Tetragonal CsPbICl2 from first principles

CsPbICl2 was built from CsPbCl3 (Pm-3m) by replacing 33.3% of the Cl by I in an ordered pattern.

Method
We optimised the atoms and lattice with plane-wave r2SCAN in VASP, keeping the symmetry. We then ran G0W0@PBE (ABINIT) on the result. For comparison we relaxed it with PBE (Quantum ESPRESSO) and the machine-learned potential PET-OMAD-S.

Computing times, on virtual CPUs of a shared server
Method | k-points | One run
r2SCAN (VASP) | 4×4×4 | not given
r2SCAN (GPAW) | 4×4×4 | 1.9 min on 2 CPUs
PBE (Quantum ESPRESSO) | 4×4×4 | not given
rSCAN (GPAW) | 4×4×4 | 98 s on 2 CPUs
HSE06 (VASP) | 2×2×2 | not given
G0W0@PBE (ABINIT) | 2×2×2 | not given
PET-OMAD-S | n/a | under 1 s on 1 CPU
One run is the wall time to compute the 5-atom cell from scratch, at fixed geometry with those k-points, plus any analysis of its bands, orbitals and charges, which differs between methods.

A machine-learned potential finds that this structure, once disturbed, distorts and gains at least 22 meV per atom. The G0W0@PBE gap is rough, as its k-mesh is coarse. Spin-orbit coupling is left out of the properties listed below, though the crystal holds I and Pb. The formation energy's elemental references include the I2 molecule.

Properties
Band gap (eV): r2SCAN gives 1.90, G0W0@PBE gives 2.64, PBE gives 1.66
Formation energy (eV/atom): r2SCAN gives −1.589, PBE gives −1.416, PET-OMAD-S gives −1.389
Volume per atom (Å³): r2SCAN gives 41.34, PBE gives 42.62, PET-OMAD-S gives 39.72
Bulk modulus (GPa): PET-OMAD-S gives 20
Harmonic-mean electron mass (m_e): r2SCAN gives 0.195, PBE gives 0.198
Harmonic-mean hole mass (m_e): r2SCAN gives 0.19, PBE gives 0.20

In r2SCAN the gap is direct; the valence edge is mainly Cl p, Pb s and I p; the conduction edge is mainly Pb p.

Stability
At 0 K, PBE finds it unstable, with imaginary vibration at the zone centre (down to 37i cm⁻¹).

Structure
The crystal is tetragonal (P4/mmm). Its primitive cell in fractional coordinates:
a, b, c = 6.371, 5.696, 5.696 Å; α, β, γ = 90°, 90°, 90°
I 0 0.5 0.5
Cl 0.5 0 0.5
Cl 0.5 0.5 0
Cs 0 0 0
Pb 0.5 0.5 0.5

Cs has 4 I at 4.03 Å; Pb has 4 Cl at 2.85 and 2 I at 3.19 Å.